Monoclinic Mg2Sc2AlGaO8 from first principles

Mg2Sc2AlGaO8 was built from MgScGaO4 (R3m; itself made from InGaZnO4 by substitution) by replacing 50% of the Ga by Al in an ordered pattern.

Structure relaxed by LDA in the program VASP. Also run on that structure: the hybrid r2SCAN0 (VASP) and r2SCAN+rVV10 (VASP). Relaxed separately: the machine-learned potential MACE-MPA-0.

Computing times, on virtual CPUs of a shared server
Method | k-points | One run
LDA (VASP) | 8×5×3 | 4.9 min on 2 CPUs
r2SCAN+rVV10 (VASP) | 8×5×3 | 6.3 min on 6 CPUs
r2SCAN0 (VASP) | 5×3×2 | 7.7 min on 12 CPUs
MACE-MPA-0 | n/a | 2.4 s on 1 CPU
One run is the wall time to compute the 14-atom cell from scratch, at fixed geometry with those k-points, plus any analysis of its bands, orbitals and charges, which differs between methods.

Monoclinic, Pm (No. 6), with a = 5.614 Å, b = 3.240 Å, c = 8.445 Å, β = 102.8°
O 1a (0.296, 0, 0.890), 1b (0.797, 1/2, 0.890), 1a (0.711, 0, 0.134), 1b (0.211, 1/2, 0.130), 1a (0.112, 0, 0.365), 1b (0.631, 1/2, 0.363), 1a (0.861, 0, 0.587), 1b (0.366, 1/2, 0.594)
Mg 1a (0.215, 0, 0.652), 1b (0.720, 1/2, 0.652)
Sc 1a (0.002, 0, 0.010), 1b (0.504, 1/2, 0.010)
Al 1a (0.786, 0, 0.359)
Ga 1b (0.288, 1/2, 0.360)

Mg has 5 O at 1.94 to 2.38 Å; Sc has 6 O at 2.11 to 2.13 Å; Al has 5 O at 1.83 to 1.88 Å.

At 0 K, MACE-MPA-0 finds no imaginary vibration in a supercell of 28 atoms.

Property | Method and value
Band gap (eV) | LDA gives 3.80, r2SCAN0 gives 6.79, r2SCAN+rVV10 gives 4.48
Formation energy (eV/atom) | LDA gives −3.298, MACE-MPA-0 gives −3.040
Volume per atom (Å³) | LDA gives 10.70, MACE-MPA-0 gives 11.33
Bulk modulus (GPa) | MACE-MPA-0 gives 160
Harmonic-mean electron mass (m_e) | LDA gives 0.458

In LDA the gap is indirect; the valence edge is mainly O p.